Relaxed structures: Zr3TaC

In Zr3TaC, a fraction x of the Zr atoms was replaced by Ge. Every composition used one cell of 10 atoms with 6 of these sites, and the atoms and the lattice relaxed.

Zr3TaC (Pm-3m), relaxed in AM05 (VASP):
{"group": "Pm-3m", "cell": {"a": 4.506}, "sites": [["C", "1b", 0.5, 0.5, 0.5], ["Ta", "1a", 0, 0, 0], ["Zr", "3c", 0, 0.5, 0.5]]}

Zr3TaC (Pm-3m), relaxed in OFR2 (VASP):
{"group": "Pm-3m", "cell": {"a": 4.529}, "sites": [["C", "1b", 0.5, 0.5, 0.5], ["Ta", "1a", 0, 0, 0], ["Zr", "3c", 0, 0.5, 0.5]]}

Zr3TaC (Pm-3m), relaxed in r2SCAN+SOC (our DFT code):
{"group": "Pm-3m", "cell": {"a": 4.554}, "sites": [["C", "1b", 0.5, 0.5, 0.5], ["Ta", "1a", 0, 0, 0], ["Zr", "3c", 0, 0.5, 0.5]]}

Zr5GeTa2C2 (I4/mmm), unstable to distortion according to a learned potential, relaxed in PBEsol (our DFT code):
{"group": "I4/mmm", "cell": {"a": 6.453, "c": 8.392}, "sites": [["C", "4e", 0, 0, 0.2534], ["Ge", "2b", 0, 0, 0.5], ["Ta", "4c", 0, 0.5, 0], ["Zr", "2a", 0, 0, 0], ["Zr", "8f", 0.25, 0.25, 0.25]]}

Zr5GeTa2C2 (I4/mmm), unstable to distortion according to a learned potential, relaxed in r2SCAN+SOC (our DFT code):
{"group": "I4/mmm", "cell": {"a": 6.505, "c": 8.497}, "sites": [["C", "4e", 0, 0, 0.2524], ["Ge", "2b", 0, 0, 0.5], ["Ta", "4c", 0, 0.5, 0], ["Zr", "2a", 0, 0, 0], ["Zr", "8f", 0.25, 0.25, 0.25]]}

Zr5GeTa2C2 (I4/mmm), unstable to distortion according to a learned potential, relaxed in HISS (our DFT code):
{"group": "I4/mmm", "cell": {"a": 6.459, "c": 8.537}, "sites": [["C", "4e", 0, 0, 0.251], ["Ge", "2b", 0, 0, 0.5], ["Ta", "4c", 0, 0.5, 0], ["Zr", "2a", 0, 0, 0], ["Zr", "8f", 0.25, 0.25, 0.25]]}

Zr5GeTa2C2 (I4/mmm), unstable to distortion according to a learned potential, relaxed in HSE06 (our DFT code):
{"group": "I4/mmm", "cell": {"a": 6.446, "c": 8.604}, "sites": [["C", "4e", 0, 0, 0.2495], ["Ge", "2b", 0, 0, 0.5], ["Ta", "4c", 0, 0.5, 0], ["Zr", "2a", 0, 0, 0], ["Zr", "8f", 0.25, 0.25, 0.25]]}

Zr3Ge3Ta2C2 (Fmmm), unstable to distortion according to a learned potential, relaxed in PBEsol (our DFT code):
{"group": "Fmmm", "cell": {"a": 7.922, "b": 8.825, "c": 9.298}, "sites": [["C", "8i", 0, 0, 0.2568], ["Ge", "4a", 0, 0, 0], ["Ge", "8d", 0.25, 0, 0.25], ["Ta", "8e", 0.25, 0.25, 0], ["Zr", "4b", 0, 0, 0.5], ["Zr", "8c", 0, 0.25, 0.25]]}

Zr3Ge3Ta2C2 (Fmmm), unstable to distortion according to a learned potential, relaxed in AM05 (VASP):
{"group": "Fmmm", "cell": {"a": 7.857, "b": 8.83, "c": 9.324}, "sites": [["C", "8i", 0, 0, 0.2572], ["Ge", "4a", 0, 0, 0], ["Ge", "8d", 0.25, 0, 0.25], ["Ta", "8e", 0.25, 0.25, 0], ["Zr", "4b", 0, 0, 0.5], ["Zr", "8c", 0, 0.25, 0.25]]}

Zr3Ge3Ta2C2 (Fmmm), unstable to distortion according to a learned potential, relaxed in OFR2 (VASP):
{"group": "Fmmm", "cell": {"a": 7.954, "b": 8.853, "c": 9.357}, "sites": [["C", "8i", 0, 0, 0.258], ["Ge", "4a", 0, 0, 0], ["Ge", "8d", 0.25, 0, 0.25], ["Ta", "8e", 0.25, 0.25, 0], ["Zr", "4b", 0, 0, 0.5], ["Zr", "8c", 0, 0.25, 0.25]]}

Zr3Ge3Ta2C2 (Fmmm), unstable to distortion according to a learned potential, relaxed in r2SCAN+SOC (our DFT code):
{"group": "Fmmm", "cell": {"a": 7.886, "b": 8.906, "c": 9.493}, "sites": [["C", "8i", 0, 0, 0.2605], ["Ge", "4a", 0, 0, 0], ["Ge", "8d", 0.25, 0, 0.25], ["Ta", "8e", 0.25, 0.25, 0], ["Zr", "4b", 0, 0, 0.5], ["Zr", "8c", 0, 0.25, 0.25]]}

Zr3Ge3Ta2C2 (Fmmm), unstable to distortion according to a learned potential, relaxed in HISS (our DFT code):
{"group": "Fmmm", "cell": {"a": 7.862, "b": 8.866, "c": 9.418}, "sites": [["C", "8i", 0, 0, 0.2606], ["Ge", "4a", 0, 0, 0], ["Ge", "8d", 0.25, 0, 0.25], ["Ta", "8e", 0.25, 0.25, 0], ["Zr", "4b", 0, 0, 0.5], ["Zr", "8c", 0, 0.25, 0.25]]}

Zr3Ge3Ta2C2 (Fmmm), unstable to distortion according to a learned potential, relaxed in HSE06 (our DFT code):
{"group": "Fmmm", "cell": {"a": 7.911, "b": 8.872, "c": 9.415}, "sites": [["C", "8i", 0, 0, 0.2601], ["Ge", "4a", 0, 0, 0], ["Ge", "8d", 0.25, 0, 0.25], ["Ta", "8e", 0.25, 0.25, 0], ["Zr", "4b", 0, 0, 0.5], ["Zr", "8c", 0, 0.25, 0.25]]}

ZrGe5Ta2C2 (I4/mmm), unstable to distortion according to a learned potential, relaxed in PBEsol (our DFT code):
{"group": "I4/mmm", "cell": {"a": 6.301, "c": 7.819}, "sites": [["C", "4e", 0, 0, 0.2297], ["Ge", "2a", 0, 0, 0], ["Ge", "8f", 0.25, 0.25, 0.25], ["Ta", "4c", 0, 0.5, 0], ["Zr", "2b", 0, 0, 0.5]]}

ZrGe5Ta2C2 (I4/mmm), unstable to distortion according to a learned potential, relaxed in r2SCAN+SOC (our DFT code):
{"group": "I4/mmm", "cell": {"a": 6.364, "c": 7.826}, "sites": [["C", "4e", 0, 0, 0.2283], ["Ge", "2a", 0, 0, 0], ["Ge", "8f", 0.25, 0.25, 0.25], ["Ta", "4c", 0, 0.5, 0], ["Zr", "2b", 0, 0, 0.5]]}

ZrGe5Ta2C2 (I4/mmm), unstable to distortion according to a learned potential, relaxed in HISS (our DFT code):
{"group": "I4/mmm", "cell": {"a": 6.333, "c": 7.756}, "sites": [["C", "4e", 0, 0, 0.2274], ["Ge", "2a", 0, 0, 0], ["Ge", "8f", 0.25, 0.25, 0.25], ["Ta", "4c", 0, 0.5, 0], ["Zr", "2b", 0, 0, 0.5]]}

ZrGe5Ta2C2 (I4/mmm), unstable to distortion according to a learned potential, relaxed in HSE06 (our DFT code):
{"group": "I4/mmm", "cell": {"a": 6.35, "c": 7.799}, "sites": [["C", "4e", 0, 0, 0.2286], ["Ge", "2a", 0, 0, 0], ["Ge", "8f", 0.25, 0.25, 0.25], ["Ta", "4c", 0, 0.5, 0], ["Zr", "2b", 0, 0, 0.5]]}

Ge3TaC (Pm-3m), relaxed in r2SCAN (our DFT code):
{"group": "Pm-3m", "cell": {"a": 4.237}, "sites": [["C", "1b", 0.5, 0.5, 0.5], ["Ge", "3c", 0, 0.5, 0.5], ["Ta", "1a", 0, 0, 0]]}

Ge3TaC (Pm-3m), relaxed in PBEsol (our DFT code):
{"group": "Pm-3m", "cell": {"a": 4.219}, "sites": [["C", "1b", 0.5, 0.5, 0.5], ["Ge", "3c", 0, 0.5, 0.5], ["Ta", "1a", 0, 0, 0]]}

Ge3TaC (Pm-3m), relaxed in OFR2 (VASP):
{"group": "Pm-3m", "cell": {"a": 4.236}, "sites": [["C", "1b", 0.5, 0.5, 0.5], ["Ge", "3c", 0, 0.5, 0.5], ["Ta", "1a", 0, 0, 0]]}

Ge3TaC (Pm-3m), relaxed in r2SCAN+SOC (our DFT code):
{"group": "Pm-3m", "cell": {"a": 4.237}, "sites": [["C", "1b", 0.5, 0.5, 0.5], ["Ge", "3c", 0, 0.5, 0.5], ["Ta", "1a", 0, 0, 0]]}

Ge3TaC (Pm-3m), relaxed in HISS (our DFT code):
{"group": "Pm-3m", "cell": {"a": 4.202}, "sites": [["C", "1b", 0.5, 0.5, 0.5], ["Ge", "3c", 0, 0.5, 0.5], ["Ta", "1a", 0, 0, 0]]}

Ge3TaC (Pm-3m), relaxed in HSE06 (our DFT code):
{"group": "Pm-3m", "cell": {"a": 4.226}, "sites": [["C", "1b", 0.5, 0.5, 0.5], ["Ge", "3c", 0, 0.5, 0.5], ["Ta", "1a", 0, 0, 0]]}
